Relaxed structures: GaAlAs2

In GaAlAs2, every Ga atom was replaced by B or In. Each began in the structure of GaAlAs2, and the atoms and the lattice relaxed within its symmetry.

GaAlAs2 (Pmn21), relaxed in revTPSS (VASP):
{"group": "Pmn2_1", "cell": {"a": 4.017, "b": 8.036, "c": 5.675}, "sites": [["Al", "2a", 0, 0.8751, 0.0006], ["As", "2a", 0, 0.1253, 0.7504], ["As", "2a", 0, 0.6254, 0.7495], ["Ga", "2a", 0, 0.3762, 0.9995]]}

GaAlAs2 (Pmn21), relaxed in PBE+D3(BJ) (SIESTA):
{"group": "Pmn2_1", "cell": {"a": 4.04, "b": 8.081, "c": 5.702}, "sites": [["Al", "2a", 0, 0.8758, 0.0006], ["As", "2a", 0, 0.1241, 0.7488], ["As", "2a", 0, 0.6265, 0.7511], ["Ga", "2a", 0, 0.3752, 0.9995]]}

BAlAs2 (Pmn21), relaxed in r2SCAN (our DFT code):
{"group": "Pmn2_1", "cell": {"a": 3.662, "b": 7.507, "c": 5.229}, "sites": [["Al", "2a", 0, 0.8639, 0.9993], ["As", "2a", 0, 0.1548, 0.7913], ["As", "2a", 0, 0.6006, 0.7176], ["B", "2a", 0, 0.3956, 0.9918]]}

BAlAs2 (Pmn21), relaxed in PBE (our DFT code):
{"group": "Pmn2_1", "cell": {"a": 3.682, "b": 7.561, "c": 5.26}, "sites": [["Al", "2a", 0, 0.8638, 0.9989], ["As", "2a", 0, 0.1559, 0.7926], ["As", "2a", 0, 0.5999, 0.7166], ["B", "2a", 0, 0.3962, 0.9919]]}

BAlAs2 (Pmn21), relaxed in PBEsol (VASP):
{"group": "Pmn2_1", "cell": {"a": 3.647, "b": 7.51, "c": 5.218}, "sites": [["Al", "2a", 0, 0.864, 0.9973], ["As", "2a", 0, 0.1568, 0.7935], ["As", "2a", 0, 0.5996, 0.7162], ["B", "2a", 0, 0.3971, 0.9929]]}

BAlAs2 (Pmn21), relaxed in revTPSS (VASP):
{"group": "Pmn2_1", "cell": {"a": 3.655, "b": 7.517, "c": 5.226}, "sites": [["Al", "2a", 0, 0.8642, 0.9976], ["As", "2a", 0, 0.1566, 0.7931], ["As", "2a", 0, 0.6002, 0.7164], ["B", "2a", 0, 0.3976, 0.9929]]}

BAlAs2 (Pmn21), relaxed in PBE+D3(BJ) (SIESTA):
{"group": "Pmn2_1", "cell": {"a": 3.671, "b": 7.537, "c": 5.247}, "sites": [["Al", "2a", 0, 0.8645, 0.9975], ["As", "2a", 0, 0.1555, 0.7915], ["As", "2a", 0, 0.6008, 0.7177], ["B", "2a", 0, 0.3961, 0.9933]]}

InAlAs2 (Pmn21), relaxed in r2SCAN (our DFT code):
{"group": "Pmn2_1", "cell": {"a": 4.157, "b": 8.337, "c": 5.88}, "sites": [["Al", "2a", 0, 0.8822, 0.9985], ["As", "2a", 0, 0.1106, 0.7314], ["As", "2a", 0, 0.6367, 0.7701], ["In", "2a", 0, 0.3657, 0.9999]]}

InAlAs2 (Pmn21), relaxed in PBE (our DFT code):
{"group": "Pmn2_1", "cell": {"a": 4.202, "b": 8.425, "c": 5.941}, "sites": [["Al", "2a", 0, 0.8826, 0.9981], ["As", "2a", 0, 0.1103, 0.7307], ["As", "2a", 0, 0.6368, 0.7708], ["In", "2a", 0, 0.3651, 0.0005]]}

InAlAs2 (Pmn21), relaxed in PBEsol (VASP):
{"group": "Pmn2_1", "cell": {"a": 4.155, "b": 8.323, "c": 5.869}, "sites": [["Al", "2a", 0, 0.8819, 0.9988], ["As", "2a", 0, 0.1109, 0.7317], ["As", "2a", 0, 0.6359, 0.7694], ["In", "2a", 0, 0.3655, 0.0001]]}

InAlAs2 (Pmn21), relaxed in revTPSS (VASP):
{"group": "Pmn2_1", "cell": {"a": 4.16, "b": 8.344, "c": 5.885}, "sites": [["Al", "2a", 0, 0.882, 0.9985], ["As", "2a", 0, 0.1095, 0.7304], ["As", "2a", 0, 0.6362, 0.7711], ["In", "2a", 0, 0.3641, 0.9999]]}

InAlAs2 (Pmn21), relaxed in PBE+D3(BJ) (SIESTA):
{"group": "Pmn2_1", "cell": {"a": 4.176, "b": 8.377, "c": 5.905}, "sites": [["Al", "2a", 0, 0.8827, 0.9991], ["As", "2a", 0, 0.1097, 0.7305], ["As", "2a", 0, 0.6371, 0.7711], ["In", "2a", 0, 0.3648, 0.9994]]}

InAlAs2 (Pmn21), held on the lattice of GaAlAs2, relaxed in r2SCAN (our DFT code):
{"group": "Pmn2_1", "cell": {"a": 4.012, "b": 8.029, "c": 5.668}, "sites": [["Al", "2a", 0, 0.881, 0.0004], ["As", "2a", 0, 0.1076, 0.7295], ["As", "2a", 0, 0.6352, 0.7717], ["In", "2a", 0, 0.3624, 0.9984]]}

InAlAs2 (Pmn21), held on the lattice of GaAlAs2, relaxed in PBE (our DFT code):
{"group": "Pmn2_1", "cell": {"a": 4.06, "b": 8.118, "c": 5.729}, "sites": [["Al", "2a", 0, 0.8809, 0], ["As", "2a", 0, 0.1071, 0.7287], ["As", "2a", 0, 0.6349, 0.7722], ["In", "2a", 0, 0.3615, 0.999]]}

InAlAs2 (Pmn21), held on the lattice of GaAlAs2, relaxed in PBEsol (VASP):
{"group": "Pmn2_1", "cell": {"a": 4.014, "b": 8.031, "c": 5.665}, "sites": [["Al", "2a", 0, 0.8789, 0.0003], ["As", "2a", 0, 0.1061, 0.7294], ["As", "2a", 0, 0.6325, 0.7714], ["In", "2a", 0, 0.36, 0.9989]]}

InAlAs2 (Pmn21), held on the lattice of GaAlAs2, relaxed in revTPSS (VASP):
{"group": "Pmn2_1", "cell": {"a": 4.016, "b": 8.036, "c": 5.677}, "sites": [["Al", "2a", 0, 0.8761, 0.9996], ["As", "2a", 0, 0.1017, 0.7266], ["As", "2a", 0, 0.6291, 0.7739], ["In", "2a", 0, 0.3543, 0.9998]]}

InAlAs2 (Pmn21), held on the lattice of GaAlAs2, relaxed in PBE+D3(BJ) (SIESTA):
{"group": "Pmn2_1", "cell": {"a": 4.04, "b": 8.081, "c": 5.702}, "sites": [["Al", "2a", 0, 0.8797, 0.0006], ["As", "2a", 0, 0.105, 0.7279], ["As", "2a", 0, 0.6336, 0.773], ["In", "2a", 0, 0.3592, 0.9985]]}
